Relaxed structures: FeCo3Ni8

In FeCo3Ni8, a fraction x of the Co atoms was replaced by Mn. Every composition used one cell of 12 atoms with 3 of these sites, and the atoms and the lattice relaxed.

FeCo3Ni8 (P-31m), spin-polarized, relaxed in r2SCAN:
{"group": "P-31m", "cell": {"a": 4.274, "c": 8.08}, "sites": [["Co", "1b", 0, 0, 0.5], ["Co", "2d", "1/3", "2/3", 0.5], ["Fe", "1a", 0, 0, 0], ["Ni", "2c", "1/3", "2/3", 0], ["Ni", "6k", 0, 0.3362, 0.2502]]}

FeCo3Ni8 (P-31m), spin-polarized, relaxed in r2SCAN+rVV10:
{"group": "P-31m", "cell": {"a": 4.259, "c": 8.052}, "sites": [["Co", "1b", 0, 0, 0.5], ["Co", "2d", "1/3", "2/3", 0.5], ["Fe", "1a", 0, 0, 0], ["Ni", "2c", "1/3", "2/3", 0], ["Ni", "6k", 0, 0.3361, 0.2502]]}

FeCo3Ni8 (P-31m), spin-polarized, relaxed in HSE12s:
{"group": "P-31m", "cell": {"a": 4.471, "c": 8.769}, "sites": [["Co", "1b", 0, 0, 0.5], ["Co", "2d", "1/3", "2/3", 0.5], ["Fe", "1a", 0, 0, 0], ["Ni", "2c", "1/3", "2/3", 0], ["Ni", "6k", 0, 0.337, 0.2464]]}

FeMnCo2Ni8 (P-31m), spin-polarized, relaxed in PBEsol:
{"group": "P-31m", "cell": {"a": 4.27, "c": 8.035}, "sites": [["Co", "2d", "1/3", "2/3", 0.5], ["Fe", "1a", 0, 0, 0], ["Mn", "1b", 0, 0, 0.5], ["Ni", "2c", "1/3", "2/3", 0], ["Ni", "6k", 0, 0.3384, 0.25]]}

FeMnCo2Ni8 (P-31m), spin-polarized, relaxed in r2SCAN+rVV10:
{"group": "P-31m", "cell": {"a": 4.301, "c": 8.069}, "sites": [["Co", "2d", "1/3", "2/3", 0.5], ["Fe", "1a", 0, 0, 0], ["Mn", "1b", 0, 0, 0.5], ["Ni", "2c", "1/3", "2/3", 0], ["Ni", "6k", 0, 0.3405, 0.2486]]}

FeMnCo2Ni8 (P-31m), spin-polarized, relaxed in HSE06:
{"group": "P-31m", "cell": {"a": 4.427, "c": 8.262}, "sites": [["Co", "2d", "1/3", "2/3", 0.5], ["Fe", "1a", 0, 0, 0], ["Mn", "1b", 0, 0, 0.5], ["Ni", "2c", "1/3", "2/3", 0], ["Ni", "6k", 0, 0.329, 0.2474]]}

FeMnCo2Ni8 (P-31m), spin-polarized, relaxed in HSE12s:
{"group": "P-31m", "cell": {"a": 4.588, "c": 8.384}, "sites": [["Co", "2d", "1/3", "2/3", 0.5], ["Fe", "1a", 0, 0, 0], ["Mn", "1b", 0, 0, 0.5], ["Ni", "2c", "1/3", "2/3", 0], ["Ni", "6k", 0, 0.3363, 0.2451]]}

FeMn2CoNi8 (P-31m), spin-polarized, relaxed in PBEsol:
{"group": "P-31m", "cell": {"a": 4.27, "c": 8.069}, "sites": [["Co", "1b", 0, 0, 0.5], ["Fe", "1a", 0, 0, 0], ["Mn", "2d", "1/3", "2/3", 0.5], ["Ni", "2c", "1/3", "2/3", 0], ["Ni", "6k", 0, 0.3332, 0.2497]]}

FeMn2CoNi8 (P-31m), spin-polarized, relaxed in HSE06:
{"group": "P-31m", "cell": {"a": 4.484, "c": 8.232}, "sites": [["Co", "1b", 0, 0, 0.5], ["Fe", "1a", 0, 0, 0], ["Mn", "2d", "1/3", "2/3", 0.5], ["Ni", "2c", "1/3", "2/3", 0], ["Ni", "6k", 0, 0.3333, 0.2455]]}
